Crystal record: Zr4CuAs (P4/mcc)

The starting structure is a calculated one from the Alexandria database (agm002146347).

Our DFT code relaxed the cell in r2SCAN, with our DFT code's soft PAW datasets, plane waves to 500 eV, Gaussian smearing of 0.1 eV. That geometry also served for the hybrid HSE06 (our DFT code). A copy was also relaxed with PBEsol (our DFT code) and the machine-learned potential MACE-MPA-0.

Computing times, on virtual CPUs of a shared AMD EPYC server
Method | k-points | One run
r2SCAN (our DFT code) | 5×5×6 | 58 s on 1 CPU
r2SCAN (GPAW) | 5×5×6 | not given
PBEsol (our DFT code) | 5×5×6 | 37 s on 1 CPU
r2SCAN+SOC (our DFT code) | 5×5×6 | 81 s on 2 CPUs
HSE06 (our DFT code) | 5×5×6 | 57 s on 8 CPUs
HSE12 (our DFT code) | 5×5×6 | 67 s on 8 CPUs
MACE-MPA-0 | n/a | under 1 s on 1 CPU
One run is the wall time to compute the 12-atom cell from scratch, at fixed geometry with those k-points, plus any analysis of its bands, orbitals and charges, which differs between methods.

HSE06 tends to make a metal's bands too wide and its moments too large, so a GGA is often nearer to measurement. The density of states is a broadened average over interpolated bands, and can be 20% or more from the value at the Fermi level itself.

{"space_group": "P4/mcc (No. 124)", "abc_angstrom": [6.545, 6.545, 5.471], "angles": [90, 90, 90], "sites": [["Cu", "2a", 0, 0, 0.25], ["As", "2c", 0.5, 0.5, 0.25], ["Zr", "8m", 0.1532, 0.3419, 0]]}

Property | r2SCAN | HSE06 | PBEsol | MACE-MPA-0
Formation energy (eV/atom) | −0.557 | n/a | −0.537 | −0.499
Volume per atom (Å³) | 19.53 | n/a | 18.91 | 19.64
Bulk modulus (GPa) | n/a | n/a | 127 | 117
Density of states within 0.4 eV of E_F (states/eV per atom) | 0.83 | 0.68 | 0.90 | n/a
Shear modulus (GPa) | n/a | n/a | 54 | 46
Debye temperature from elasticity (K) | n/a | n/a | 339 | 316
Highest phonon at Γ (cm⁻¹) | n/a | n/a | 252 | 201

It has no band gap in r2SCAN, and the states at the Fermi level are mainly Zr d. It has none in HSE06 or HSE12 either.

At 0 K, PBEsol finds no imaginary vibration at the zone centre.